Relaxed structures: LiAuAsCl

Films of LiAuAsCl with (010) faces were cut to different thicknesses. Each has the bulk's composition, and bare surfaces. Indices refer to the conventional cell of the ordered crystal (Pmmn). On the tetragonal axes of the simpler crystal in which Li and Au aren't told apart, (010) is of the type {100}. The in-plane lattice was held at the bulk's, and all atoms relaxed.

LiAuAsCl (Pmmn), relaxed in PBEsol:
{"group": "Pmmn", "origin": 2, "cell": {"a": 4.757, "b": 4.761, "c": 6.958}, "sites": [["As", "2b", 0.25, 0.75, 0.9999], ["Au", "2a", 0.25, 0.25, 0.8686], ["Cl", "2a", 0.25, 0.25, 0.4449], ["Li", "2b", 0.25, 0.75, 0.4972]]}

The (010) surface of LiAuAsCl (Pmmn), 7.1 Å film, relaxed in PBEsol:
12
Lattice="6.9587 0 0 0 4.7612 0 0 0 17.7577" pbc="T T F"
Cl 3.554 4.166 6.287
As 0.088 1.785 6.575
Li 4.029 1.785 6.674
Au 0.968 4.166 6.825
Cl 3.066 1.785 8.879
Au 5.975 1.785 8.879
Li 3.225 4.166 8.879
As 6.568 4.166 8.879
Au 0.968 4.166 10.932
Li 4.029 1.785 11.084
As 0.088 1.785 11.182
Cl 3.554 4.166 11.471

The (010) surface of LiAuAsCl (Pmmn), 9.5 Å film, relaxed in PBEsol:
16
Lattice="6.9587 0 0 0 4.7612 0 0 0 20.1365" pbc="T T F"
Cl 3.671 4.166 6.23
As 0.131 1.785 6.631
Li 4.176 1.785 6.646
Au 1.119 4.166 6.836
Li 3.503 4.166 8.798
Cl 3.178 1.785 8.865
Au 6.049 1.785 8.929
As 6.775 4.166 8.901
As 0.184 1.785 11.236
Au 0.91 4.166 11.207
Li 3.456 1.785 11.339
Cl 3.781 4.166 11.271
Au 5.84 1.785 13.301
Li 2.782 4.166 13.491
As 6.828 4.166 13.506
Cl 3.288 1.785 13.906

The (010) surface of LiAuAsCl (Pmmn), 11.9 Å film, relaxed in PBEsol:
20
Lattice="6.9587 0 0 0 4.7612 0 0 0 22.5154" pbc="T T F"
Cl 3.643 4.166 6.254
As 0.095 1.785 6.604
Li 4.077 1.785 6.641
Au 1.025 4.166 6.85
Cl 3.062 1.785 8.839
Li 3.514 4.166 8.773
Au 5.976 1.785 8.864
As 6.697 4.166 8.946
Li 3.395 1.785 11.258
As 6.879 1.785 11.258
Au 0.785 4.166 11.258
Cl 3.663 4.166 11.258
As 6.697 4.166 13.569
Cl 3.062 1.785 13.676
Au 5.976 1.785 13.651
Li 3.514 4.166 13.743
Au 1.025 4.166 15.665
As 0.095 1.785 15.912
Li 4.077 1.785 15.874
Cl 3.643 4.166 16.262

The (010) surface of LiAuAsCl (Pmmn), 14.3 Å film, relaxed in PBEsol:
24
Lattice="6.9587 0 0 0 4.7612 0 0 0 24.8942" pbc="T T F"
Cl 3.685 4.166 6.225
As 0.078 1.785 6.583
Li 4.128 1.785 6.605
Au 1.063 4.166 6.808
Cl 3.118 1.785 8.8
Li 3.58 4.166 8.752
Au 6.034 1.785 8.881
As 6.796 4.166 8.937
Li 3.192 1.785 11.238
Au 0.883 4.166 11.236
Cl 3.769 4.166 11.218
As 6.938 1.785 11.28
As 0.021 4.166 13.614
Cl 3.19 1.785 13.676
Au 6.076 1.785 13.658
Li 3.766 4.166 13.656
As 0.163 1.785 15.957
Au 0.925 4.166 16.013
Li 3.379 1.785 16.143
Cl 3.84 4.166 16.095
Au 5.896 1.785 18.086
Li 2.83 4.166 18.289
As 6.881 4.166 18.311
Cl 3.273 1.785 18.669
